Relaxed structures: Sn3Pt2S10

In Sn3Pt2S10, one S atom in 30 (site 1 of 5) was replaced by Cl, As or Br. All runs used one cell of 45 atoms, in which the atoms and the lattice relaxed.

Cl substituting for S (site 1 of 5) in Sn3Pt2S10 (C2/m), 1 in 30, relaxed in r2SCAN+D3(BJ):
45
Lattice="-6.6146 5.4319 0.1859 6.6146 5.4319 -0.1859 0.6098 0 -13.6204" pbc="T T T"
Sn 0.499 3.532 -13.613
Sn 0.499 7.332 -13.613
S -1.247 1.765 -13.357
Sn -5.996 5.432 -13.425
S -1.182 5.432 -13.387
S -1.247 9.099 -13.357
S 0.932 3.624 -11.093
S 0.932 7.239 -11.093
S -5.682 5.432 -10.873
Sn -0.872 1.803 -10.799
Sn -0.867 5.432 -10.811
Sn -0.872 9.061 -10.799
S 3.979 5.432 -10.609
S -2.626 3.622 -10.427
S -2.626 7.242 -10.427
S -0.728 1.812 -8.26
S -0.727 5.432 -8.268
S -0.728 9.052 -8.26
Pt 4.314 5.432 -8.25
Pt -2.296 3.624 -8.065
Pt -2.296 7.24 -8.065
S 2.762 3.614 -7.922
S 2.762 7.25 -7.922
S -3.855 5.432 -7.727
S 4.487 5.432 -5.883
S -2.125 3.621 -5.69
S -2.125 7.243 -5.69
Pt 2.929 3.617 -5.557
Pt 2.929 7.247 -5.557
Pt -3.681 5.432 -5.355
S 1.338 5.432 -5.431
S 1.36 1.806 -5.343
S 1.36 9.057 -5.343
S 3.237 3.64 -3.181
S 3.237 7.224 -3.181
S -3.349 5.432 -2.991
Sn 1.45 5.432 -2.943
Sn 1.5 1.801 -2.796
Sn 1.5 9.063 -2.796
S 6.306 5.432 -2.734
S -0.305 3.64 -2.54
S -0.305 7.224 -2.54
S 1.796 1.838 -0.243
Cl 1.853 5.432 -0.247
S 1.796 9.026 -0.243

Cl substituting for S (site 1 of 5) in Sn3Pt2S10 (C2/m), 1 in 30, relaxed in rVV10:
45
Lattice="-6.5724 5.5403 0.307 6.5724 5.5403 -0.307 0.8491 0 -13.8364" pbc="T T T"
S -1.043 1.795 -13.569
S -1.006 5.54 -13.6
S -1.043 9.285 -13.569
Sn -5.698 5.54 -13.513
S 1.15 3.7 -11.226
S 1.15 7.381 -11.226
Sn -0.684 1.839 -10.956
Sn -0.686 5.54 -10.967
Sn -0.684 9.241 -10.956
S -5.414 5.54 -10.886
S 4.089 5.54 -10.85
S -2.481 3.691 -10.549
S -2.481 7.39 -10.549
Pt 4.423 5.54 -8.452
S -0.56 1.846 -8.353
S -0.562 5.54 -8.362
S -0.56 9.235 -8.353
Pt -2.146 3.694 -8.149
S 2.842 3.69 -8.109
Pt -2.146 7.387 -8.149
S 2.842 7.391 -8.109
S -3.731 5.54 -7.794
S 4.599 5.54 -6.034
S -1.97 3.694 -5.722
Pt 3.014 3.687 -5.692
S -1.97 7.386 -5.722
Pt 3.014 7.393 -5.692
S 1.407 5.54 -5.559
S 1.43 1.84 -5.463
S 1.43 9.241 -5.463
Pt -3.552 5.54 -5.37
S 3.329 3.714 -3.279
S 3.329 7.367 -3.279
S -3.212 5.54 -2.968
Sn 1.489 5.54 -3.014
S 6.291 5.54 -2.925
Sn 1.559 1.838 -2.849
Sn 1.559 9.243 -2.849
S -0.293 3.701 -2.623
S -0.293 7.379 -2.623
Cl 1.9 5.54 -0.252
S 1.854 1.875 -0.243
S 1.854 9.206 -0.243
Sn -0.116 3.607 0.007
Sn -0.116 7.474 0.007

Cl substituting for S (site 1 of 5) in Sn3Pt2S10 (C2/m), 1 in 30, relaxed in r2SCAN+rVV10:
45
Lattice="-6.6399 5.4334 0.1765 6.6399 5.4334 -0.1765 0.5924 0 -13.6304" pbc="T T T"
Sn 0.481 3.533 -13.624
Sn 0.481 7.333 -13.624
S -1.269 1.765 -13.372
Sn -6.038 5.433 -13.444
S -1.204 5.433 -13.4
S -1.269 9.102 -13.372
S 0.912 3.626 -11.1
S 0.912 7.241 -11.1
S -5.728 5.433 -10.89
Sn -0.897 1.803 -10.81
Sn -0.891 5.433 -10.822
Sn -0.897 9.064 -10.81
S 3.977 5.433 -10.611
S -2.654 3.623 -10.438
S -2.654 7.244 -10.438
S -0.75 1.813 -8.269
S -0.749 5.433 -8.277
Pt 4.316 5.433 -8.251
S -0.75 9.054 -8.269
Pt -2.32 3.625 -8.075
Pt -2.32 7.242 -8.075
S 2.763 3.615 -7.923
S 2.763 7.252 -7.923
S -3.88 5.433 -7.737
S 4.495 5.433 -5.883
S -2.143 3.622 -5.699
S -2.143 7.245 -5.699
Pt 2.935 3.618 -5.556
Pt 2.935 7.249 -5.556
Pt -3.7 5.433 -5.364
S 1.344 5.433 -5.431
S 1.364 1.807 -5.344
S 1.364 9.06 -5.344
S 3.248 3.641 -3.18
S 3.248 7.226 -3.18
S -3.364 5.433 -2.999
Sn 1.458 5.433 -2.94
Sn 1.507 1.801 -2.794
Sn 1.507 9.066 -2.794
S 6.334 5.433 -2.727
S -0.302 3.641 -2.544
S -0.302 7.226 -2.544
S 1.8 1.838 -0.239
Cl 1.859 5.433 -0.245
S 1.8 9.029 -0.239

As substituting for S (site 1 of 5) in Sn3Pt2S10 (C2/m), 1 in 30, spin-polarized, relaxed in r2SCAN+D3(BJ):
45
Lattice="-6.5816 5.434 0.2212 6.5816 5.434 -0.2212 0.6765 0 -13.651" pbc="T T T"
Sn 0.75 3.608 -13.584
Sn 0.75 7.26 -13.584
S -1.109 1.83 -13.408
S -1.084 5.434 -13.384
S -1.109 9.038 -13.408
S 0.934 3.596 -11.009
S 0.934 7.272 -11.009
S -5.652 5.434 -10.873
Sn -0.859 5.434 -10.856
Sn -0.863 1.813 -10.85
Sn -0.863 9.055 -10.85
S 3.944 5.434 -10.717
S -2.627 3.623 -10.462
S -2.627 7.245 -10.462
S -0.768 1.799 -8.298
S -0.752 5.434 -8.297
Pt 4.247 5.434 -8.325
S -0.768 9.069 -8.298
Pt -2.31 3.623 -8.096
Pt -2.31 7.245 -8.096
S 2.712 3.617 -7.968
S 2.712 7.251 -7.968
S -3.852 5.434 -7.74
S 4.476 5.434 -5.962
S -2.105 3.627 -5.726
S -2.105 7.241 -5.726
Pt 2.942 3.613 -5.595
Pt 2.942 7.255 -5.595
S 1.38 1.812 -5.363
Pt -3.65 5.434 -5.363
S 1.38 9.056 -5.363
S 1.395 5.434 -5.335
S 3.331 3.576 -3.252
S 3.331 7.292 -3.252
S -3.308 5.434 -3.002
Sn 1.519 1.813 -2.795
Sn 1.634 5.434 -2.803
S 6.293 5.434 -2.789
Sn 1.519 9.055 -2.795
S -0.228 3.646 -2.527
S -0.228 7.222 -2.527
S 1.82 1.75 -0.244
As 1.97 5.434 -0.162
Sn 6.58 5.434 -0.232
S 1.82 9.118 -0.244

As substituting for S (site 1 of 5) in Sn3Pt2S10 (C2/m), 1 in 30, spin-polarized, relaxed in rVV10:
45
Lattice="-6.4877 5.5527 0.3436 6.4877 5.5527 -0.3436 0.9133 0 -13.8718" pbc="T T T"
Sn 0.992 3.71 -13.834
Sn 0.992 7.396 -13.834
S -0.904 1.872 -13.617
S -0.904 5.553 -13.601
S -0.904 9.233 -13.617
S 1.169 3.682 -11.173
S 1.169 7.423 -11.173
Sn -0.645 1.857 -10.993
Sn -0.655 5.553 -11.01
Sn -0.645 9.248 -10.993
S -5.317 5.553 -10.914
S 4.033 5.553 -10.948
S -2.453 3.698 -10.579
S -2.453 7.407 -10.579
Pt 4.343 5.553 -8.518
S -0.561 1.84 -8.385
S -0.55 5.553 -8.389
S -0.561 9.266 -8.385
Pt -2.128 3.701 -8.175
Pt -2.128 7.404 -8.175
S 2.777 3.702 -8.148
S 2.777 7.404 -8.148
S -3.697 5.553 -7.806
S 4.567 5.553 -6.1
S -1.921 3.707 -5.755
S -1.921 7.398 -5.755
Pt 3.003 3.693 -5.726
Pt 3.003 7.412 -5.726
S 1.418 1.853 -5.502
S 1.418 9.253 -5.502
Pt -3.498 5.553 -5.381
S 1.438 5.553 -5.446
S 3.383 3.653 -3.344
S 3.383 7.452 -3.344
S -3.164 5.553 -2.982
S 6.187 5.553 -2.978
Sn 1.535 1.856 -2.878
Sn 1.535 9.249 -2.878
Sn 1.644 5.553 -2.838
S -0.253 3.715 -2.618
S -0.253 7.391 -2.618
Sn 6.487 5.553 -0.359
S 1.849 1.785 -0.263
S 1.849 9.32 -0.263
As 2.057 5.553 -0.143

As substituting for S (site 1 of 5) in Sn3Pt2S10 (C2/m), 1 in 30, spin-polarized, relaxed in r2SCAN+rVV10:
45
Lattice="-6.6071 5.4361 0.2127 6.6071 5.4361 -0.2127 0.6612 0 -13.6604" pbc="T T T"
Sn 0.736 3.611 -13.592
Sn 0.736 7.261 -13.592
S -1.127 1.831 -13.422
S -1.104 5.436 -13.396
S -1.127 9.041 -13.422
S 0.916 3.598 -11.014
S 0.916 7.274 -11.014
Sn -0.886 1.814 -10.861
S -5.697 5.436 -10.889
Sn -0.881 5.436 -10.866
Sn -0.886 9.058 -10.861
S 3.943 5.436 -10.72
S -2.654 3.624 -10.472
S -2.654 7.248 -10.472
S -0.789 1.799 -8.307
S -0.773 5.436 -8.305
Pt 4.249 5.436 -8.327
S -0.789 9.073 -8.307
Pt -2.332 3.624 -8.105
Pt -2.332 7.248 -8.105
S 2.714 3.618 -7.969
S 2.714 7.254 -7.969
S -3.876 5.436 -7.75
S 4.484 5.436 -5.963
S -2.122 3.629 -5.735
S -2.122 7.243 -5.735
Pt 2.948 3.614 -5.596
Pt 2.948 7.258 -5.596
S 1.385 1.813 -5.363
Pt -3.668 5.436 -5.372
S 1.385 9.059 -5.363
S 1.4 5.436 -5.337
S 3.342 3.578 -3.251
S 3.342 7.294 -3.251
S -3.323 5.436 -3.009
Sn 1.527 1.814 -2.794
Sn 1.641 5.436 -2.803
S 6.322 5.436 -2.784
Sn 1.527 9.059 -2.794
S -0.223 3.648 -2.529
S -0.223 7.224 -2.529
S 1.825 1.75 -0.24
As 1.975 5.436 -0.158
Sn 6.606 5.436 -0.224
S 1.825 9.122 -0.24

Br substituting for S (site 1 of 5) in Sn3Pt2S10 (C2/m), 1 in 30, relaxed in r2SCAN+D3(BJ):
45
Lattice="-6.6784 5.4299 0.1773 6.6784 5.4299 -0.1773 0.5991 0 -13.6475" pbc="T T T"
Sn 0.499 3.537 -13.633
Sn 0.499 7.322 -13.633
Sn -6.058 5.43 -13.46
S -1.245 1.768 -13.378
S -1.208 5.43 -13.403
S -1.245 9.092 -13.378
S 0.909 3.619 -11.083
S 0.909 7.241 -11.083
S -5.763 5.43 -10.901
Sn -0.888 1.806 -10.817
Sn -0.892 5.43 -10.835
Sn -0.888 9.054 -10.817
S 4.024 5.43 -10.617
S -2.655 3.617 -10.452
S -2.655 7.242 -10.452
S -0.77 1.81 -8.273
S -0.773 5.43 -8.285
Pt 4.34 5.43 -8.259
S -0.77 9.05 -8.273
Pt -2.337 3.622 -8.087
Pt -2.337 7.238 -8.087
S 2.786 3.615 -7.941
S 2.786 7.245 -7.941
S -3.895 5.43 -7.753
S 4.5 5.43 -5.89
S -2.174 3.622 -5.709
S -2.174 7.238 -5.709
Pt 2.943 3.613 -5.574
Pt 2.943 7.247 -5.574
S 1.356 5.43 -5.458
S 1.377 1.801 -5.357
Pt -3.729 5.43 -5.378
S 1.377 9.059 -5.357
S 3.241 3.64 -3.201
S 3.241 7.22 -3.201
S -3.407 5.43 -3.012
Sn 1.442 5.43 -2.971
Sn 1.504 1.802 -2.801
Sn 1.504 9.058 -2.801
S 6.373 5.43 -2.73
S -0.304 3.635 -2.56
S -0.304 7.225 -2.56
S 1.809 1.819 -0.251
S 1.809 9.041 -0.251
Br 2.003 5.43 -0.18

Br substituting for S (site 1 of 5) in Sn3Pt2S10 (C2/m), 1 in 30, relaxed in rVV10:
45
Lattice="-6.6306 5.5414 0.2947 6.6306 5.5414 -0.2947 0.8292 0 -13.8506" pbc="T T T"
Sn 0.716 3.61 -13.84
Sn 0.716 7.473 -13.84
S -1.051 1.805 -13.581
S -1.035 5.541 -13.608
S -1.051 9.278 -13.581
Sn -5.764 5.541 -13.541
S 1.123 3.698 -11.22
S 1.123 7.385 -11.22
Sn -0.7 1.843 -10.959
Sn -0.716 5.541 -10.981
Sn -0.7 9.24 -10.959
S -5.491 5.541 -10.909
S 4.127 5.541 -10.841
S -2.512 3.688 -10.565
S -2.512 7.395 -10.565
S -0.595 1.848 -8.354
S -0.603 5.541 -8.372
Pt 4.449 5.541 -8.448
S -0.595 9.235 -8.354
Pt -2.185 3.695 -8.163
Pt -2.185 7.387 -8.163
S 2.864 3.691 -8.119
S 2.864 7.391 -8.119
S -3.772 5.541 -7.815
S 4.608 5.541 -6.03
S -2.02 3.695 -5.735
Pt 3.022 3.686 -5.702
S -2.02 7.388 -5.735
Pt 3.022 7.396 -5.702
S 1.414 5.541 -5.583
S 1.438 1.838 -5.476
S 1.438 9.245 -5.476
Pt -3.602 5.541 -5.388
S 3.325 3.716 -3.291
S 3.325 7.366 -3.291
S -3.27 5.541 -2.985
Sn 1.474 5.541 -3.042
Sn 1.556 1.838 -2.856
S 6.344 5.541 -2.916
Sn 1.556 9.245 -2.856
S -0.301 3.699 -2.632
S -0.301 7.383 -2.632
S 1.86 1.866 -0.25
S 1.86 9.217 -0.25
Br 2.03 5.541 -0.174

Br substituting for S (site 1 of 5) in Sn3Pt2S10 (C2/m), 1 in 30, relaxed in r2SCAN+rVV10:
45
Lattice="-6.7109 5.4284 0.1649 6.7109 5.4284 -0.1649 0.5762 0 -13.6661" pbc="T T T"
Sn 0.475 3.54 -13.651
Sn 0.475 7.317 -13.651
Sn -6.113 5.428 -13.491
S -1.272 1.764 -13.399
S -1.243 5.428 -13.422
S -1.272 9.093 -13.399
S 0.881 3.619 -11.091
S 0.881 7.238 -11.091
S -5.821 5.428 -10.931
Sn -0.923 5.428 -10.854
Sn -0.918 1.807 -10.837
Sn -0.918 9.05 -10.837
S 4.024 5.428 -10.623
S -2.69 3.616 -10.469
S -2.69 7.241 -10.469
S -0.8 1.809 -8.288
S -0.802 5.428 -8.3
Pt 4.342 5.428 -8.263
S -0.8 9.048 -8.288
Pt -2.367 3.621 -8.102
Pt -2.367 7.236 -8.102
S 2.787 3.614 -7.944
S 2.787 7.243 -7.944
S -3.925 5.428 -7.769
S 4.508 5.428 -5.893
S -2.197 3.621 -5.724
S -2.197 7.236 -5.724
Pt 2.95 3.611 -5.576
Pt 2.95 7.246 -5.576
S 1.362 5.428 -5.461
S 1.384 1.8 -5.36
Pt -3.753 5.428 -5.392
S 1.384 9.057 -5.36
S 3.253 3.639 -3.202
S 3.253 7.218 -3.202
S -3.429 5.428 -3.025
Sn 1.45 5.428 -2.97
Sn 1.51 1.802 -2.8
Sn 1.51 9.054 -2.8
S 6.407 5.428 -2.719
S -0.301 3.635 -2.571
S -0.301 7.222 -2.571
S 1.814 1.812 -0.249
Br 2.016 5.428 -0.181
S 1.814 9.045 -0.249
